Relaxed structures from a DFT study of B on O's site in BaTiO3 (R3m)

They can include metastable forms and reference structures, such as a clean host or a free molecule. Learned potentials proposed many of the starting structures, and made any amorphous part.

A periodic cell (BBa26O77Ti26, charge -1, atomic moments summing to 1.3 μB), relaxed in r2SCAN:
130
Lattice="-2.8399 11.4772 -4.6628 -8.5196 -1.6396 -9.3255 -5.6797 6.5584 9.3255" pbc="T T T"
O -9.913 4.113 -11.579
O -9.949 9.007 -11.573
Ti -11.354 9.836 -10.586
O -8.477 3.253 -9.31
Ba -8.525 8.191 -9.334
O -12.798 10.681 -9.252
O -9.96 5.739 -9.233
O -11.355 8.169 -9.234
O -9.909 10.671 -9.238
O -7.122 10.666 -9.236
Ti -8.504 1.623 -8.307
Ti -11.364 6.539 -8.24
Ti -8.508 11.473 -8.244
Ba -8.504 4.945 -6.997
Ba -11.358 9.838 -7.008
Ba -5.684 9.833 -6.996
O -8.477 -0.074 -6.944
B -9.904 2.434 -6.905
O -7.015 2.459 -6.943
O -11.4 4.948 -6.913
O -5.674 4.898 -6.913
O -12.806 7.406 -6.907
O -9.908 7.399 -6.904
O -7.118 7.398 -6.908
O -8.514 9.816 -6.909
O -12.751 12.31 -6.903
O -9.955 12.307 -6.901
Ti -11.476 3.343 -5.852
Ti -5.692 3.272 -5.925
Ti -8.518 8.201 -5.913
Ti -11.353 13.118 -5.902
Ba -5.684 6.548 -4.666
Ba -11.363 6.574 -4.657
Ba -14.192 11.48 -4.669
Ba -8.514 11.483 -4.67
Ba -17.028 16.382 -4.669
Ba -8.495 1.626 -4.628
O -5.674 1.612 -4.577
O -7.127 4.103 -4.588
O -4.228 4.116 -4.574
O -8.514 6.543 -4.584
O -12.75 9.037 -4.582
O -9.952 9.037 -4.585
O -7.073 9.031 -4.575
O -4.282 9.022 -4.569
O -5.677 11.445 -4.577
O -11.347 11.452 -4.579
O -15.593 13.939 -4.574
O -12.79 13.933 -4.571
O -9.912 13.95 -4.575
O -9.938 4.144 -4.55
Ti -8.552 4.926 -3.579
Ti -2.842 4.922 -3.592
Ti -11.351 9.836 -3.59
Ti -5.672 9.828 -3.587
Ti -14.195 14.746 -3.576
Ba -14.192 8.202 -2.356
Ba -11.361 3.286 -2.319
Ba -5.685 3.28 -2.342
O -2.84 3.253 -2.253
O -9.931 5.742 -2.251
O -12.762 5.752 -2.256
O -11.342 8.18 -2.274
Ba -8.517 8.188 -2.338
Ba -2.832 8.198 -2.328
O -12.788 10.674 -2.263
Ba -11.354 13.117 -2.34
Ba -5.698 13.087 -2.336
O -4.237 0.832 -2.246
O -8.513 3.246 -2.242
O -7.064 5.756 -2.245
O -4.281 5.756 -2.248
O -5.679 8.177 -2.247
O -9.912 10.668 -2.246
O -7.124 10.662 -2.243
O -4.237 10.662 -2.248
O -14.189 13.085 -2.243
O -8.521 13.083 -2.242
O -12.756 15.586 -2.24
Ti -2.832 1.647 -1.252
Ti -5.685 6.563 -1.256
Ti -14.191 11.456 -1.257
Ti -8.517 11.47 -1.253
Ti -11.385 6.572 -1.249
O -1.378 2.437 0.014
Ba -8.52 4.919 -0.015
Ba -2.855 4.929 -0.027
O -12.658 7.314 0.031
Ba -11.344 9.831 -0.014
Ba -5.67 9.84 -0.002
Ba -8.539 14.752 0.004
O -4.272 2.478 0.088
O -11.335 4.858 0.079
O -5.682 4.896 0.078
O -9.877 7.393 0.077
O -7.104 7.396 0.09
O -4.237 7.394 0.079
O -8.513 9.819 0.083
O -12.749 12.309 0.087
O -9.961 12.309 0.088
O -7.081 12.304 0.088
O -11.36 14.727 0.088
O -5.719 14.731 0.12
Ti -5.665 3.295 1.087
Ti -8.521 8.203 1.076
Ti -11.358 13.11 1.079
Ti -5.684 13.126 1.074
Ba -11.348 6.549 2.316
Ba -5.703 6.575 2.321
Ba -8.52 11.476 2.328
O -7.135 4.111 2.415
O -4.306 4.12 2.411
O -8.52 6.531 2.418
O -9.937 9.031 2.413
O -7.072 9.038 2.42
O -5.681 11.459 2.422
O -9.919 13.946 2.421
O -7.128 13.944 2.427
O -8.537 16.366 2.436
Ti -8.517 4.916 3.409
Ti -5.68 9.844 3.404
Ti -8.519 14.749 3.411
O -7.097 5.752 4.748
Ba -8.531 8.203 4.651
O -5.694 8.182 4.748
O -4.325 5.763 4.822
O -7.119 10.678 4.75
O -8.521 13.095 4.752
Ti -5.716 6.576 5.761
O -7.128 7.383 7.071

A periodic cell (BBa26O77Ti26, charge +1), relaxed in r2SCAN:
130
Lattice="-2.8399 11.4772 -4.6628 -8.5196 -1.6396 -9.3255 -5.6797 6.5584 9.3255" pbc="T T T"
O -9.923 4.139 -11.592
O -10.022 9.177 -11.556
Ti -11.409 9.65 -10.314
O -8.469 3.358 -9.381
Ba -8.509 8.195 -9.311
O -9.962 10.71 -9.254
O -9.981 5.768 -9.226
O -11.362 8.19 -9.247
O -12.767 10.656 -9.226
O -7.137 10.671 -9.223
O -14.237 13.072 -9.156
Ti -8.469 1.73 -8.51
Ti -8.499 11.48 -8.223
Ti -11.366 6.423 -8.141
O -7.044 2.526 -6.963
Ba -8.495 4.932 -7.005
Ba -5.683 9.833 -6.987
O -11.338 4.915 -6.925
O -5.676 4.922 -6.902
O -12.791 7.386 -6.905
O -9.924 7.395 -6.899
O -7.13 7.398 -6.901
Ba -11.366 9.838 -6.931
O -8.534 9.813 -6.909
O -12.749 12.313 -6.855
O -9.118 0.902 -6.799
B -9.768 2.082 -6.79
O -9.954 12.316 -6.848
Ti -5.704 3.287 -5.929
Ti -8.531 8.197 -5.912
Ti -11.422 3.286 -5.787
Ti -11.366 13.119 -5.831
Ba -5.684 6.555 -4.661
Ba -14.208 11.487 -4.663
Ba -8.526 11.471 -4.661
O -5.683 1.61 -4.559
O -9.91 4.094 -4.595
O -7.125 4.116 -4.561
O -4.236 4.126 -4.569
O -8.524 6.533 -4.575
Ba -11.364 6.569 -4.639
O -12.748 9.039 -4.577
O -9.96 9.036 -4.564
O -7.079 9.028 -4.57
O -4.289 9.032 -4.551
O -5.684 11.446 -4.571
Ba -2.854 11.449 -4.648
O -11.346 11.466 -4.555
O -15.605 13.968 -4.551
O -12.803 13.952 -4.54
O -9.92 13.96 -4.545
Ba -8.452 1.654 -4.385
Ti -8.528 4.937 -3.571
Ti -2.851 4.927 -3.594
Ti -11.363 9.841 -3.568
Ti -5.694 9.82 -3.582
Ti -14.209 14.773 -3.561
Ba -14.204 8.203 -2.427
O -4.246 0.827 -2.25
Ba -11.364 3.282 -2.289
Ba -5.677 3.292 -2.323
O -2.857 3.251 -2.26
O -9.957 5.745 -2.26
Ba -8.528 8.193 -2.327
Ba -2.846 8.19 -2.325
O -12.798 10.718 -2.286
Ba -5.854 12.979 -2.317
Ba -11.363 13.136 -2.313
O -8.519 3.263 -2.192
O -12.766 5.75 -2.241
O -7.076 5.765 -2.238
O -4.29 5.764 -2.231
O -11.371 8.184 -2.241
O -5.674 8.191 -2.227
O -7.157 10.644 -2.226
O -9.936 10.666 -2.231
O -4.229 10.754 -2.218
O -8.549 13.084 -2.223
O -14.229 13.156 -2.231
O -12.759 15.605 -2.225
Ti -2.844 1.644 -1.267
Ti -14.199 11.495 -1.288
Ti -11.373 6.554 -1.247
Ti -5.694 6.567 -1.245
Ti -8.561 11.455 -1.227
O -1.372 2.51 -0.025
Ba -8.528 4.933 0.007
Ba -2.864 4.922 -0.033
Ba -5.721 9.813 0.03
Ba -11.328 9.859 -0.01
Ba -8.537 14.746 0.02
O -4.288 2.47 0.09
O -11.346 4.888 0.09
O -5.675 4.893 0.102
O -12.707 7.314 0.084
O -9.901 7.393 0.087
O -7.119 7.391 0.101
O -4.233 7.395 0.111
O -8.532 9.817 0.096
O -12.75 12.338 0.083
O -9.964 12.306 0.099
O -7.077 12.298 0.106
O -11.357 14.744 0.096
Ti -5.685 3.281 1.081
Ti -8.537 8.192 1.092
Ti -11.365 13.118 1.089
Ti -5.707 13.124 1.111
Ba -5.703 6.556 2.346
Ba -8.526 11.475 2.342
O -7.104 4.126 2.434
O -4.156 4.095 2.42
O -8.534 6.538 2.434
Ba -11.355 6.571 2.35
O -9.956 9.037 2.422
O -7.072 9.029 2.423
O -5.677 11.444 2.429
O -7.127 13.94 2.442
O -9.917 13.963 2.427
O -8.529 16.38 2.449
Ti -8.515 4.913 3.42
Ti -5.684 9.833 3.407
Ti -8.527 14.75 3.426
Ba -8.528 8.207 4.651
O -5.677 8.163 4.748
O -7.125 10.675 4.745
O -7.082 5.75 4.763
O -4.284 5.722 4.796
O -8.533 13.104 4.754
Ti -5.705 6.557 5.773
O -7.132 7.386 7.071

A periodic cell (BBa26O77Ti26, charge +3), relaxed in r2SCAN:
130
Lattice="-2.8399 11.4772 -4.6628 -8.5196 -1.6396 -9.3255 -5.6797 6.5584 9.3255" pbc="T T T"
O -9.931 4.118 -11.57
O -9.952 9.047 -11.549
Ti -11.342 9.862 -10.568
Ba -8.48 8.244 -9.316
O -8.524 3.262 -9.236
O -9.967 5.788 -9.213
O -11.358 8.185 -9.22
O -9.85 10.647 -9.193
O -12.784 10.665 -9.201
O -7.067 10.692 -9.202
Ti -8.526 1.606 -8.337
Ti -11.296 6.645 -8.194
Ti -8.428 11.475 -8.21
Ba -8.402 5.247 -7.049
Ba -5.618 9.868 -6.962
O -8.518 -0.024 -6.886
O -11.414 4.901 -6.919
O -5.712 4.873 -6.868
O -12.795 7.403 -6.895
O -9.928 7.446 -6.904
O -7.084 7.482 -6.875
Ba -11.337 9.849 -6.943
O -8.48 9.862 -6.872
O -12.732 12.325 -6.834
O -9.921 12.33 -6.804
O -8.187 2.62 -6.666
B -9.476 2.905 -6.274
Ti -11.6 3.382 -5.88
Ti -8.451 8.314 -5.849
Ti -11.32 13.137 -5.814
Ti -5.491 3.433 -5.662
O -9.706 3.695 -5.141
O -5.682 1.626 -4.566
O -4.21 4.116 -4.585
O -8.518 6.474 -4.563
Ba -11.319 6.614 -4.65
Ba -5.607 6.644 -4.618
O -7.078 9.04 -4.56
Ba -14.139 11.507 -4.638
Ba -8.481 11.514 -4.617
O -5.656 11.464 -4.551
O -15.57 13.963 -4.572
O -7.015 4.107 -4.518
O -12.709 9.045 -4.549
O -9.918 9.058 -4.549
O -4.26 9.058 -4.544
O -11.329 11.48 -4.523
O -12.77 13.978 -4.53
O -9.919 13.978 -4.55
Ba -8.393 1.425 -4.333
Ti -14.161 14.79 -3.566
Ti -2.672 5.023 -3.472
Ti -11.306 9.864 -3.546
Ti -5.621 9.892 -3.55
Ti -8.273 4.987 -3.434
Ba -11.317 3.269 -2.309
O -8.517 3.272 -2.253
Ba -5.616 3.294 -2.251
O -9.959 5.702 -2.307
O -7.09 5.745 -2.261
Ba -14.138 8.229 -2.339
Ba -8.476 8.229 -2.306
Ba -2.782 8.245 -2.304
Ba -11.315 13.144 -2.295
Ba -5.678 13.136 -2.288
O -4.199 0.849 -2.237
O -2.812 3.261 -2.222
O -12.734 5.778 -2.196
O -4.268 5.77 -2.213
O -11.318 8.176 -2.222
O -5.663 8.18 -2.217
O -12.789 10.686 -2.214
O -9.907 10.677 -2.202
O -7.1 10.688 -2.214
O -4.235 10.679 -2.23
O -14.18 13.099 -2.22
O -8.506 13.098 -2.216
O -12.743 15.619 -2.217
Ti -11.286 6.553 -1.269
Ti -2.826 1.68 -1.232
Ti -5.532 6.655 -1.153
Ti -14.085 11.542 -1.185
Ti -8.48 11.501 -1.229
Ba -14.16 4.917 0.016
Ba -8.486 4.941 0.024
Ba -2.817 4.97 0.022
Ba -11.306 9.879 0.028
Ba -5.666 9.876 0.03
Ba -8.507 14.769 0.033
O -4.267 2.485 0.094
O -1.438 2.48 0.112
O -11.33 4.907 0.108
O -5.672 4.91 0.103
O -9.898 7.38 0.088
O -7.12 7.413 0.111
O -4.262 7.401 0.07
O -8.521 9.819 0.129
O -12.736 12.337 0.061
O -9.941 12.337 0.127
O -7.07 12.304 0.115
O -5.699 14.705 0.108
O -11.32 14.752 0.112
O -12.756 7.449 0.168
Ti -5.66 3.311 1.089
Ti -8.513 8.208 1.086
Ti -5.674 13.133 1.096
Ti -11.257 13.188 1.128
Ba -5.721 6.626 2.34
O -7.103 4.141 2.441
O -4.27 4.093 2.388
Ba -11.322 6.554 2.37
O -10.098 9.021 2.437
Ba -8.474 11.498 2.354
O -9.903 13.948 2.428
O -7.103 13.953 2.447
O -8.483 16.369 2.447
O -8.513 6.553 2.45
O -7.081 9.056 2.457
O -5.663 11.461 2.459
Ti -8.486 4.939 3.421
Ti -5.656 9.871 3.425
Ti -8.449 14.79 3.441
Ba -8.476 8.222 4.676
O -7.016 5.776 4.775
O -4.19 5.78 4.815
O -5.641 8.181 4.782
O -7.091 10.694 4.79
O -8.491 13.105 4.784
Ti -5.699 6.63 5.809
O -7.068 7.41 7.094

A periodic cell (BBa26O77Ti26, charge -2, atomic moments summing to 0.4 μB), relaxed in r2SCAN:
130
Lattice="-2.8399 11.4772 -4.6628 -8.5196 -1.6396 -9.3255 -5.6797 6.5584 9.3255" pbc="T T T"
O -9.923 4.12 -11.53
O -9.96 9.007 -11.53
Ti -11.37 9.849 -10.531
O -8.492 3.249 -9.259
Ba -8.535 8.194 -9.281
O -9.976 5.741 -9.179
O -11.369 8.172 -9.191
O -12.814 10.684 -9.209
O -9.932 10.67 -9.197
O -7.138 10.676 -9.203
Ti -8.522 1.637 -8.257
Ti -11.381 6.551 -8.187
Ti -8.525 11.472 -8.179
Ba -11.379 9.842 -6.955
O -8.49 -0.077 -6.894
B -9.927 2.433 -6.857
O -7.034 2.463 -6.901
O -11.422 4.95 -6.861
O -5.689 4.913 -6.879
Ba -8.519 4.955 -6.946
O -12.821 7.411 -6.861
O -9.929 7.402 -6.859
O -7.134 7.407 -6.875
O -8.533 9.827 -6.871
Ba -5.702 9.836 -6.939
O -12.774 12.314 -6.864
O -9.974 12.315 -6.862
Ti -5.727 3.273 -5.855
Ti -11.494 3.359 -5.806
Ti -8.537 8.2 -5.848
Ti -11.367 13.125 -5.844
Ba -8.509 1.632 -4.574
O -7.137 4.109 -4.558
Ba -11.39 6.588 -4.605
Ba -5.705 6.555 -4.61
Ba -14.216 11.481 -4.625
Ba -8.529 11.49 -4.609
Ba -2.855 11.466 -4.62
O -5.69 1.625 -4.542
O -9.961 4.149 -4.509
O -4.245 4.123 -4.533
O -8.533 6.554 -4.545
O -12.769 9.044 -4.535
O -9.969 9.048 -4.542
O -7.096 9.034 -4.537
O -4.292 9.03 -4.538
O -11.367 11.463 -4.538
O -5.686 11.456 -4.549
O -15.614 13.947 -4.533
O -12.809 13.939 -4.528
O -9.937 13.952 -4.543
Ti -8.588 4.933 -3.517
Ti -2.878 4.924 -3.522
Ti -11.364 9.847 -3.53
Ti -5.702 9.823 -3.507
Ti -14.212 14.762 -3.518
Ba -11.385 3.288 -2.268
Ba -5.702 3.288 -2.284
Ba -14.22 8.206 -2.314
Ba -8.533 8.2 -2.282
Ba -2.856 8.197 -2.282
Ba -11.366 13.124 -2.283
Ba -5.722 13.084 -2.289
O -4.26 0.833 -2.21
O -8.535 3.258 -2.204
O -2.853 3.259 -2.221
O -9.934 5.744 -2.222
O -12.775 5.758 -2.212
O -7.079 5.762 -2.206
O -4.283 5.762 -2.221
O -11.359 8.188 -2.225
O -5.685 8.19 -2.221
O -12.803 10.682 -2.215
O -9.935 10.673 -2.21
O -7.131 10.673 -2.219
O -4.253 10.665 -2.206
O -14.207 13.09 -2.2
O -8.529 13.102 -2.219
O -12.782 15.587 -2.206
Ti -2.867 1.647 -1.173
Ti -11.409 6.582 -1.184
Ti -5.725 6.559 -1.177
Ti -14.201 11.472 -1.206
Ti -8.54 11.47 -1.174
Ba -8.532 4.924 0.047
Ba -2.882 4.933 0.011
Ba -11.356 9.844 0.045
Ba -5.694 9.842 0.046
O -1.39 2.443 0.059
O -4.275 2.482 0.114
O -11.353 4.871 0.117
O -5.691 4.907 0.105
O -12.67 7.314 0.079
O -9.896 7.393 0.112
O -7.107 7.403 0.106
O -4.249 7.401 0.129
O -8.523 9.831 0.108
O -12.773 12.311 0.127
O -9.973 12.32 0.113
O -7.101 12.309 0.127
O -11.373 14.744 0.118
Ba -8.56 14.753 0.06
O -5.738 14.734 0.166
Ti -5.702 13.139 1.135
Ti -5.695 3.287 1.168
Ti -8.555 8.198 1.155
Ti -11.379 13.111 1.152
O -7.145 4.119 2.442
O -8.53 6.544 2.446
Ba -11.357 6.555 2.377
Ba -5.734 6.582 2.368
O -9.945 9.041 2.436
Ba -8.542 11.482 2.379
O -4.328 4.127 2.452
O -7.089 9.045 2.458
O -5.697 11.462 2.46
O -9.943 13.951 2.46
O -7.146 13.952 2.468
O -8.554 16.375 2.472
Ti -8.538 4.91 3.486
Ti -5.704 9.85 3.465
Ti -8.547 14.755 3.481
Ba -8.551 8.21 4.703
O -7.12 5.754 4.787
O -5.711 8.189 4.785
O -7.132 10.683 4.788
O -8.536 13.104 4.785
O -4.346 5.768 4.867
Ti -5.745 6.58 5.826
O -7.14 7.386 7.106

A periodic cell (BBa26O77Ti26, atomic moments summing to 0.6 μB), relaxed in r2SCAN:
130
Lattice="-2.8399 11.4772 -4.6628 -8.5196 -1.6396 -9.3255 -5.6797 6.5584 9.3255" pbc="T T T"
O -9.907 4.117 -11.577
O -9.936 8.999 -11.569
Ti -11.345 9.834 -10.589
O -8.454 3.254 -9.308
Ba -8.515 8.193 -9.332
O -9.959 5.738 -9.225
O -11.35 8.167 -9.23
O -12.796 10.678 -9.248
O -9.901 10.664 -9.231
O -7.114 10.671 -9.233
Ti -8.445 1.633 -8.329
Ti -11.362 6.554 -8.244
Ti -8.508 11.468 -8.246
Ba -8.499 4.977 -7.007
Ba -11.358 9.838 -7.003
Ba -5.677 9.835 -6.99
O -8.458 -0.084 -6.931
B -9.905 2.429 -6.898
O -7.081 2.471 -6.924
O -5.683 4.892 -6.908
O -11.404 4.956 -6.886
O -12.808 7.407 -6.904
O -9.905 7.407 -6.901
O -7.116 7.4 -6.906
O -8.506 9.823 -6.905
O -12.747 12.306 -6.896
O -9.954 12.31 -6.901
Ti -5.695 3.277 -5.92
Ti -8.514 8.213 -5.913
Ti -11.36 13.112 -5.903
Ti -11.503 3.402 -5.805
Ba -11.358 6.597 -4.652
Ba -5.679 6.554 -4.667
Ba -14.194 11.479 -4.666
Ba -8.511 11.479 -4.665
Ba -17.025 16.384 -4.659
Ba -8.489 1.602 -4.603
O -5.678 1.61 -4.575
O -9.918 4.105 -4.602
O -7.119 4.102 -4.583
O -4.233 4.112 -4.576
O -8.512 6.529 -4.581
O -12.747 9.041 -4.577
O -9.948 9.041 -4.581
O -7.07 9.033 -4.574
O -4.278 9.023 -4.569
O -11.34 11.458 -4.577
O -5.669 11.452 -4.571
O -15.588 13.941 -4.573
O -12.781 13.935 -4.57
O -9.897 13.956 -4.571
Ti -8.531 4.919 -3.588
Ti -2.841 4.923 -3.592
Ti -11.35 9.845 -3.588
Ti -5.665 9.83 -3.585
Ti -14.194 14.747 -3.579
Ba -14.193 8.212 -2.36
Ba -11.357 3.282 -2.309
Ba -5.682 3.281 -2.342
O -9.934 5.73 -2.27
O -11.337 8.178 -2.266
Ba -8.513 8.192 -2.341
Ba -2.83 8.196 -2.329
O -12.781 10.68 -2.263
Ba -11.347 13.121 -2.336
Ba -5.692 13.066 -2.32
O -4.224 0.84 -2.239
O -8.513 3.245 -2.246
O -2.837 3.255 -2.239
O -7.065 5.75 -2.247
O -12.754 5.756 -2.248
O -4.278 5.753 -2.242
O -5.679 8.172 -2.247
O -9.906 10.676 -2.245
O -7.116 10.67 -2.241
O -4.23 10.655 -2.245
O -14.182 13.088 -2.242
O -8.508 13.096 -2.239
O -12.736 15.589 -2.24
Ti -11.366 6.565 -1.259
Ti -5.681 6.564 -1.257
Ti -14.182 11.467 -1.262
Ti -2.851 1.651 -1.241
Ti -8.511 11.475 -1.249
Ba -8.515 4.918 -0.015
Ba -2.853 4.948 -0.036
O -12.664 7.323 0.04
Ba -11.331 9.844 -0.018
Ba -5.67 9.84 -0.002
Ba -8.528 14.751 0.011
O -4.265 2.475 0.093
O -1.376 2.491 0.089
O -11.33 4.864 0.082
O -5.67 4.892 0.09
O -9.876 7.387 0.073
O -7.105 7.393 0.087
O -4.236 7.395 0.084
O -8.514 9.815 0.084
O -12.744 12.317 0.086
O -9.956 12.312 0.089
O -7.08 12.302 0.09
O -11.349 14.734 0.089
O -5.72 14.728 0.145
Ti -5.672 3.283 1.078
Ti -8.515 8.198 1.069
Ti -11.35 13.121 1.077
Ti -5.684 13.122 1.077
Ba -11.34 6.545 2.323
Ba -5.707 6.585 2.318
Ba -8.522 11.475 2.328
O -7.097 4.121 2.427
O -4.197 4.125 2.416
O -8.512 6.533 2.421
O -9.968 9.027 2.41
O -7.078 9.037 2.421
O -5.683 11.456 2.427
O -9.917 13.946 2.42
O -7.128 13.94 2.435
O -8.531 16.368 2.438
Ti -8.509 4.919 3.409
Ti -5.682 9.848 3.404
Ti -8.516 14.75 3.411
Ba -8.532 8.209 4.651
O -7.085 5.763 4.764
O -4.31 5.767 4.826
O -5.691 8.18 4.758
O -7.122 10.675 4.752
O -8.524 13.092 4.756
Ti -5.727 6.591 5.78
O -7.113 7.401 7.098

A periodic cell (BBa26O77Ti26, charge +2, atomic moments summing to 0.7 μB), relaxed in r2SCAN:
130
Lattice="-2.8399 11.4772 -4.6628 -8.5196 -1.6396 -9.3255 -5.6797 6.5584 9.3255" pbc="T T T"
O -9.928 4.128 -11.574
O -10.02 9.168 -11.548
Ti -11.395 9.632 -10.313
O -8.487 3.329 -9.335
Ba -8.509 8.188 -9.305
O -9.968 10.703 -9.253
O -9.989 5.755 -9.205
O -11.368 8.181 -9.234
O -12.772 10.669 -9.224
O -7.14 10.66 -9.216
O -14.218 13.084 -9.19
Ti -8.416 1.713 -8.497
Ti -8.498 11.47 -8.217
Ti -11.374 6.424 -8.145
O -7.066 2.494 -6.96
Ba -8.5 4.942 -6.986
Ba -5.694 9.819 -6.98
O -11.354 4.897 -6.902
O -5.688 4.9 -6.896
O -12.804 7.377 -6.891
O -9.931 7.388 -6.888
O -7.138 7.386 -6.898
Ba -11.369 9.833 -6.925
O -8.54 9.802 -6.904
O -12.75 12.308 -6.854
O -9.181 0.952 -6.766
B -9.82 2.088 -6.751
O -9.955 12.304 -6.838
Ti -5.702 3.278 -5.928
Ti -8.535 8.191 -5.904
Ti -11.372 13.108 -5.821
Ti -11.497 3.326 -5.747
Ba -5.688 6.548 -4.658
Ba -14.214 11.477 -4.66
Ba -8.537 11.457 -4.654
O -5.684 1.598 -4.554
O -9.922 4.09 -4.583
O -7.133 4.106 -4.562
O -4.246 4.116 -4.564
O -8.532 6.522 -4.567
Ba -11.372 6.572 -4.629
O -12.757 9.033 -4.57
O -9.969 9.028 -4.557
O -7.083 9.02 -4.563
O -5.687 11.437 -4.566
Ba -2.856 11.432 -4.64
O -4.292 9.023 -4.545
O -11.359 11.456 -4.546
O -12.809 13.942 -4.534
O -9.923 13.949 -4.536
O -15.607 13.956 -4.544
Ba -8.423 1.655 -4.363
Ti -8.528 4.926 -3.569
Ti -2.859 4.919 -3.592
Ti -11.37 9.83 -3.561
Ti -5.698 9.805 -3.579
Ti -14.211 14.76 -3.56
Ba -14.213 8.201 -2.412
Ba -11.367 3.268 -2.28
Ba -5.683 3.285 -2.318
O -9.96 5.735 -2.25
Ba -8.527 8.185 -2.32
Ba -2.856 8.18 -2.323
O -12.812 10.701 -2.263
Ba -5.88 12.953 -2.327
Ba -11.374 13.118 -2.311
O -4.245 0.817 -2.238
O -2.855 3.236 -2.239
O -8.524 3.252 -2.186
O -12.762 5.743 -2.232
O -7.082 5.755 -2.234
O -4.292 5.752 -2.223
O -11.374 8.168 -2.231
O -5.676 8.181 -2.22
O -7.168 10.632 -2.22
O -9.945 10.656 -2.225
O -4.228 10.757 -2.206
O -14.238 13.137 -2.219
O -8.558 13.074 -2.215
O -12.762 15.592 -2.219
Ti -2.855 1.635 -1.252
Ti -11.355 6.533 -1.257
Ti -14.205 11.492 -1.284
Ti -5.7 6.555 -1.247
Ti -8.575 11.443 -1.225
O -1.352 2.501 0.018
Ba -8.526 4.915 0.008
Ba -2.873 4.914 -0.026
Ba -5.73 9.807 0.029
Ba -11.323 9.855 -0.007
Ba -8.557 14.734 0.032
O -4.289 2.461 0.098
O -11.351 4.883 0.1
O -5.681 4.885 0.111
O -12.725 7.314 0.09
O -9.909 7.384 0.095
O -7.129 7.384 0.106
O -4.242 7.386 0.124
O -8.538 9.813 0.105
O -12.759 12.324 0.092
O -9.973 12.296 0.104
O -7.076 12.302 0.109
O -11.367 14.73 0.1
Ti -5.701 3.273 1.087
Ti -8.54 8.185 1.092
Ti -11.376 13.11 1.092
Ti -5.697 13.114 1.096
Ba -8.532 11.473 2.347
O -7.115 4.114 2.442
O -4.178 4.101 2.443
O -8.539 6.529 2.44
Ba -11.333 6.553 2.364
Ba -5.731 6.558 2.351
O -9.97 9.029 2.429
O -7.081 9.027 2.429
O -5.68 11.441 2.427
O -7.128 13.943 2.436
O -9.924 13.951 2.432
O -8.533 16.37 2.454
Ti -8.525 4.902 3.426
Ti -5.695 9.839 3.408
Ti -8.531 14.738 3.422
Ba -8.54 8.206 4.662
O -7.086 5.746 4.775
O -4.288 5.725 4.793
O -5.686 8.149 4.764
O -7.132 10.667 4.755
O -8.533 13.093 4.761
Ti -5.745 6.57 5.797
O -7.124 7.373 7.083
